Relaxed structures: InAl3P2Sb2

In InAl3P2Sb2, every P atom was replaced by N or As. Each began in the structure of InAl3P2Sb2, and the atoms and the lattice relaxed within its symmetry.

InAl3P2Sb2 (R3m), relaxed in AM05 (VASP):
{"group": "R3m", "cell": {"a": 4.194, "c": 41.012}, "sites": [["Al", "3a", 0, 0, 0.2481], ["Al", "3a", 0, 0, 0.5077], ["Al", "3a", 0, 0, 0.752], ["In", "3a", 0, 0, 0.9928], ["P", "3a", 0, 0, 0.3057], ["P", "3a", 0, 0, 0.5656], ["Sb", "3a", 0, 0, 0.0614], ["Sb", "3a", 0, 0, 0.8167]]}

InAl3N2Sb2 (R3m), relaxed in PBEsol (our DFT code):
{"group": "R3m", "cell": {"a": 3.72, "c": 39.309}, "sites": [["Al", "3a", 0, 0, 0.2497], ["Al", "3a", 0, 0, 0.5244], ["Al", "3a", 0, 0, 0.7544], ["In", "3a", 0, 0, 0.9793], ["N", "3a", 0, 0, 0.2972], ["N", "3a", 0, 0, 0.5716], ["Sb", "3a", 0, 0, 0.0523], ["Sb", "3a", 0, 0, 0.8211]]}

InAl3N2Sb2 (R3m), relaxed in HSE06 (our DFT code):
{"group": "R3m", "cell": {"a": 3.801, "c": 38.41}, "sites": [["Al", "3a", 0, 0, 0.2499], ["Al", "3a", 0, 0, 0.5224], ["Al", "3a", 0, 0, 0.7534], ["In", "3a", 0, 0, 0.9802], ["N", "3a", 0, 0, 0.298], ["N", "3a", 0, 0, 0.5707], ["Sb", "3a", 0, 0, 0.0539], ["Sb", "3a", 0, 0, 0.8215]]}

InAl3As2Sb2 (R3m), relaxed in PBEsol (our DFT code):
{"group": "R3m", "cell": {"a": 4.26, "c": 41.6}, "sites": [["Al", "3a", 0, 0, 0.2479], ["Al", "3a", 0, 0, 0.5051], ["Al", "3a", 0, 0, 0.7519], ["As", "3a", 0, 0, 0.3068], ["As", "3a", 0, 0, 0.5644], ["In", "3a", 0, 0, 0.9953], ["Sb", "3a", 0, 0, 0.0629], ["Sb", "3a", 0, 0, 0.8158]]}

InAl3As2Sb2 (R3m), relaxed in AM05 (VASP):
{"group": "R3m", "cell": {"a": 4.273, "c": 41.728}, "sites": [["Al", "3a", 0, 0, 0.2481], ["Al", "3a", 0, 0, 0.4949], ["Al", "3a", 0, 0, 0.752], ["As", "3a", 0, 0, 0.4357], ["As", "3a", 0, 0, 0.6932], ["In", "3a", 0, 0, 0.0047], ["Sb", "3a", 0, 0, 0.1842], ["Sb", "3a", 0, 0, 0.9372]]}

InAl3As2Sb2 (R3m), relaxed in HSE06 (our DFT code):
{"group": "R3m", "cell": {"a": 4.268, "c": 41.725}, "sites": [["Al", "3a", 0, 0, 0.248], ["Al", "3a", 0, 0, 0.505], ["Al", "3a", 0, 0, 0.752], ["As", "3a", 0, 0, 0.3068], ["As", "3a", 0, 0, 0.5642], ["In", "3a", 0, 0, 0.9954], ["Sb", "3a", 0, 0, 0.063], ["Sb", "3a", 0, 0, 0.8158]]}

InAl3As2Sb2 (R3m), held on the lattice of InAl3P2Sb2, relaxed in r2SCAN (our DFT code):
{"group": "R3m", "cell": {"a": 4.198, "c": 41.065}, "sites": [["Al", "3a", 0, 0, 0.2478], ["Al", "3a", 0, 0, 0.5052], ["Al", "3a", 0, 0, 0.752], ["As", "3a", 0, 0, 0.3066], ["As", "3a", 0, 0, 0.5644], ["In", "3a", 0, 0, 0.9954], ["Sb", "3a", 0, 0, 0.0628], ["Sb", "3a", 0, 0, 0.8157]]}

InAl3As2Sb2 (R3m), held on the lattice of InAl3P2Sb2, relaxed in PBEsol (our DFT code):
{"group": "R3m", "cell": {"a": 4.184, "c": 40.906}, "sites": [["Al", "3a", 0, 0, 0.2477], ["Al", "3a", 0, 0, 0.5053], ["Al", "3a", 0, 0, 0.7519], ["As", "3a", 0, 0, 0.3067], ["As", "3a", 0, 0, 0.5646], ["In", "3a", 0, 0, 0.9954], ["Sb", "3a", 0, 0, 0.0627], ["Sb", "3a", 0, 0, 0.8157]]}

InAl3As2Sb2 (R3m), held on the lattice of InAl3P2Sb2, relaxed in HSE06 (our DFT code):
{"group": "R3m", "cell": {"a": 4.193, "c": 41.019}, "sites": [["Al", "3a", 0, 0, 0.248], ["Al", "3a", 0, 0, 0.4948], ["Al", "3a", 0, 0, 0.7522], ["As", "3a", 0, 0, 0.4356], ["As", "3a", 0, 0, 0.6933], ["In", "3a", 0, 0, 0.0046], ["Sb", "3a", 0, 0, 0.1843], ["Sb", "3a", 0, 0, 0.9371]]}
